Relaxed structures: Mg3IrZn8

One point defect at a time was put into Mg3IrZn8: Zn-on-Mg antisite (next to 3 Ir, 1 Mg and 12 Zn); Zn-on-Mg antisite (next to 1 Ir, 3 Mg and 12 Zn); Zn vacancy (site 3 of 4). The perfect cell has 36 atoms. Its lattice was held, and the atoms relaxed.

Mg3IrZn8 (P3m1), relaxed in r2SCAN:
{"group": "P3m1", "cell": {"a": 5.033, "c": 8.175}, "sites": [["Ir", "1c", "2/3", "1/3", 0.8923], ["Mg", "1a", 0, 0, 0.0006], ["Mg", "1a", 0, 0, 0.3887], ["Mg", "1c", "2/3", "1/3", 0.5364], ["Zn", "1b", "1/3", "2/3", 0.4485], ["Zn", "1b", "1/3", "2/3", 0.9501], ["Zn", "3d", 0.1636, 0.3273, 0.7079], ["Zn", "3d", 0.5047, 0.0093, 0.1946]]}

Mg3IrZn8 (P3m1), relaxed in PBEsol:
{"group": "P3m1", "cell": {"a": 5.017, "c": 8.144}, "sites": [["Ir", "1c", "2/3", "1/3", 0.1076], ["Mg", "1a", 0, 0, 0.6115], ["Mg", "1a", 0, 0, 0.999], ["Mg", "1c", "2/3", "1/3", 0.4641], ["Zn", "1b", "1/3", "2/3", 0.0499], ["Zn", "1b", "1/3", "2/3", 0.5515], ["Zn", "3d", 0.1636, 0.3272, 0.2921], ["Zn", "3d", 0.5046, 0.0093, 0.8054]]}

A neutral Zn-on-Mg antisite (next to 3 Ir, 1 Mg and 12 Zn) in Mg3IrZn8 (P3m1), 36-atom cell, relaxed in r2SCAN:
{"group": "P31m", "cell": {"a": 8.717, "c": 8.175}, "sites": [["Ir", "3c", 0, 0.6668, 0.1076], ["Mg", "1a", 0, 0, 0.6153], ["Mg", "2b", "1/3", "2/3", 0.6107], ["Mg", "2b", "1/3", "2/3", 0.9997], ["Mg", "3c", 0, 0.6674, 0.4635], ["Zn", "1a", 0, 0, 0.9978], ["Zn", "3c", 0, 0.1624, 0.2876], ["Zn", "3c", 0, 0.3322, 0.5518], ["Zn", "3c", 0, 0.3344, 0.0498], ["Zn", "3c", 0, 0.5045, 0.8048], ["Zn", "6d", 0.1613, 0.8292, 0.8074], ["Zn", "6d", 0.1698, 0.5023, 0.2924]]}

A neutral Zn-on-Mg antisite (next to 3 Ir, 1 Mg and 12 Zn) in Mg3IrZn8 (P3m1), 36-atom cell, relaxed in PBEsol:
{"group": "P31m", "cell": {"a": 8.69, "c": 8.144}, "sites": [["Ir", "3c", 0, 0.6671, 0.1073], ["Mg", "1a", 0, 0, 0.6157], ["Mg", "2b", "1/3", "2/3", 0.611], ["Mg", "2b", "1/3", "2/3", 0.9993], ["Mg", "3c", 0, 0.6674, 0.4639], ["Zn", "1a", 0, 0, 0.9977], ["Zn", "3c", 0, 0.1624, 0.2875], ["Zn", "3c", 0, 0.332, 0.5518], ["Zn", "3c", 0, 0.3346, 0.0498], ["Zn", "3c", 0, 0.5046, 0.8047], ["Zn", "6d", 0.1613, 0.8293, 0.8074], ["Zn", "6d", 0.1698, 0.5023, 0.2924]]}

A neutral Zn-on-Mg antisite (next to 1 Ir, 3 Mg and 12 Zn) in Mg3IrZn8 (P3m1), 36-atom cell, relaxed in r2SCAN:
{"group": "P31m", "cell": {"a": 8.717, "c": 8.175}, "sites": [["Ir", "1a", 0, 0, 0.1097], ["Ir", "2b", "1/3", "2/3", 0.1049], ["Mg", "2b", "1/3", "2/3", 0.465], ["Mg", "3c", 0, 0.3266, 0.6099], ["Mg", "3c", 0, 0.3334, 0.9998], ["Zn", "1a", 0, 0, 0.4437], ["Zn", "3c", 0, 0.4963, 0.2944], ["Zn", "3c", 0, 0.6633, 0.0512], ["Zn", "3c", 0, 0.6681, 0.5522], ["Zn", "3c", 0, 0.8381, 0.8099], ["Zn", "6d", 0.1638, 0.3331, 0.2929], ["Zn", "6d", 0.1716, 0.6678, 0.8042]]}

A neutral Zn-on-Mg antisite (next to 1 Ir, 3 Mg and 12 Zn) in Mg3IrZn8 (P3m1), 36-atom cell, relaxed in PBEsol:
{"group": "P31m", "cell": {"a": 8.69, "c": 8.144}, "sites": [["Ir", "1a", 0, 0, 0.1102], ["Ir", "2b", "1/3", "2/3", 0.1047], ["Mg", "2b", "1/3", "2/3", 0.4654], ["Mg", "3c", 0, 0.3261, 0.61], ["Mg", "3c", 0, 0.3333, 0.9994], ["Zn", "1a", 0, 0, 0.4445], ["Zn", "3c", 0, 0.4962, 0.2943], ["Zn", "3c", 0, 0.6631, 0.0512], ["Zn", "3c", 0, 0.668, 0.5522], ["Zn", "3c", 0, 0.8381, 0.8098], ["Zn", "6d", 0.1638, 0.333, 0.2929], ["Zn", "6d", 0.1715, 0.6677, 0.8041]]}

A neutral Zn vacancy (site 3 of 4) in Mg3IrZn8 (P3m1), 36-atom cell, relaxed in r2SCAN:
35
Lattice="0 0 8.1752 0 8.7175 0 -7.5495 -4.3587 0" pbc="T T T"
Mg -2.495 4.346 0.04
Zn -3.787 -2.157 1.565
Zn -7.355 -0.194 1.555
Zn -2.487 -0.046 1.583
Zn -0.994 2.108 1.555
Zn -6.237 2.176 1.583
Zn -3.769 2.236 1.582
Zn -5.058 4.358 1.565
Zn -1.304 6.504 1.582
Mg -4.996 -0.002 3.18
Mg -7.529 4.328 3.18
Mg -2.499 4.349 3.164
Zn -5.085 -2.876 3.617
Zn -2.484 1.478 3.627
Zn -0.006 5.771 3.627
Mg -5.024 2.935 4.384
Mg -0.003 2.907 4.353
Mg -2.538 7.242 4.384
Zn -6.317 -3.642 5.795
Zn -5.037 -1.426 5.795
Zn -6.269 0.715 5.766
Zn -3.789 0.728 5.771
Zn -1.237 0.713 5.766
Zn -2.54 2.96 5.777
Zn -1.317 5.079 5.777
Zn -0.009 7.276 5.771
Zn -3.815 5.108 5.987
Ir -0.065 2.943 7.247
Ir -5.031 2.888 7.31
Ir -2.5 7.272 7.31
Zn -7.542 1.393 7.769
Zn -2.461 1.477 7.769
Zn -5.44 -2.671 7.975
Mg -4.965 0.076 8.17
Mg -0.032 8.621 8.17

A neutral Zn vacancy (site 3 of 4) in Mg3IrZn8 (P3m1), 36-atom cell, relaxed in PBEsol:
35
Lattice="0 0 8.1437 0 8.69 0 -7.5258 -4.345 0" pbc="T T T"
Mg -2.477 4.327 0.051
Zn -3.775 -2.15 1.547
Zn -7.314 -0.202 1.546
Zn -0.973 2.09 1.546
Zn -5.043 4.344 1.547
Zn -2.474 -0.046 1.575
Zn -6.214 2.165 1.575
Zn -3.751 2.233 1.575
Zn -1.301 6.477 1.575
Mg -4.977 -0.007 3.163
Mg -7.5 4.314 3.163
Mg -2.494 4.337 3.15
Zn -5.068 -2.867 3.603
Zn -2.476 1.474 3.61
Zn -0.006 5.752 3.61
Mg -0.002 2.898 4.327
Mg -5.008 2.925 4.364
Mg -2.529 7.219 4.364
Zn -6.249 0.708 5.74
Zn -3.775 0.723 5.747
Zn -1.23 0.713 5.74
Zn -0.006 7.253 5.747
Zn -6.293 -3.632 5.781
Zn -5.018 -1.424 5.781
Zn -2.54 2.955 5.751
Zn -1.32 5.067 5.751
Zn -3.811 5.097 6.006
Ir -0.087 2.947 7.206
Ir -2.486 -1.436 7.281
Ir -5.017 2.871 7.281
Zn -7.519 1.383 7.737
Zn -2.448 1.475 7.737
Zn -5.478 -2.631 7.977
Mg -4.939 0.086 8.14
Mg -0.035 8.579 8.14
